Computed properties of KBiF4 (I41/amd)

KBiF4 was built from AgBiF4 (I41/amd) by replacing Ag by K.

How was it computed?
The DFT code relaxed the cell in r2SCAN, with the DFT code's soft PAW datasets, plane waves to 500 eV, Gaussian smearing of 0.02 eV. A copy was also relaxed with the hybrid HSE06 and PBEsol.

Computing times, on virtual CPUs of a shared AMD EPYC server
Method | k-points | One run
r2SCAN | 6×6×6 | 54 s on 1 CPU
PBEsol | 6×6×6 | 33 s on 1 CPU
HSE06 | 3×3×3 | 74 s on 1 CPU
HSE12s | 3×3×3 | 53 s on 1 CPU
One run is the wall time to compute the 12-atom cell from scratch, at fixed geometry with those k-points, plus any analysis of its bands, orbitals and charges, which differs between methods. Semilocal runs correct the energies, forces and stresses of HSE06 and HSE12s for a coarse k-mesh, and a single run's time leaves them out.

Spin-orbit coupling is left out of the properties listed below, though the crystal holds Bi. The HSE06 k-mesh is coarse, which can put its gap about 0.05 eV off.

Where are the atoms?
The crystal is tetragonal (I41/amd). Its primitive cell in fractional coordinates:
a, b, c = 6.972, 6.972, 6.972 Å; α, β, γ = 129.91°, 129.91°, 73.55°
F 0.375 0.9105 0.0355
F 0.375 0.3395 0.4645
F 0.6605 0.125 0.0355
F 0.0895 0.125 0.4645
F 0.875 0.3395 0.9645
F 0.875 0.9105 0.5355
F 0.0895 0.625 0.9645
F 0.6605 0.625 0.5355
K 0.25 0.75 0.5
K 0.5 0.5 0
Bi 0 0 0
Bi 0.75 0.25 0.5

What is known of its stability?
At 0 K, r2SCAN finds it unstable, with imaginary vibration at the zone centre (down to 80i cm⁻¹).

What does the calculation predict?
Property | Method and value
Band gap (eV) | r2SCAN gives 5.12, HSE06 gives 5.93, PBEsol gives 4.58
Formation energy (eV/atom) | r2SCAN gives −2.764, HSE06 gives −2.616, PBEsol gives −2.587
Volume per atom (Å³) | r2SCAN gives 16.21, HSE06 gives 16.42, PBEsol gives 16.14
Bulk modulus (GPa) | HSE06 gives 64, PBEsol gives 64

In r2SCAN the gap is indirect; the valence edge is mainly F p and Bi s; the conduction edge is mainly Bi p.